Relaxed structures: SnGeSe4

The Ge and Sn atoms of SnGeSe4 were arranged in different patterns on the sites that they share. All patterns used one cell of 24 atoms with 8 of these sites, and the atoms and the lattice relaxed.

SnGeSe4 (C2/m), P-3m1 order, relaxed in PBE+D3(BJ) (VASP):
{"group": "C2/m", "cell": {"a": 6.47, "b": 3.736, "c": 11.767, "beta": 90.01}, "sites": [["Ge", "2a", 0, 0, 0], ["Se", "4i", 0.1667, 0.5, 0.3612], ["Se", "4i", 0.1667, 0.5, 0.8747], ["Sn", "2c", 0, 0, 0.5]]}
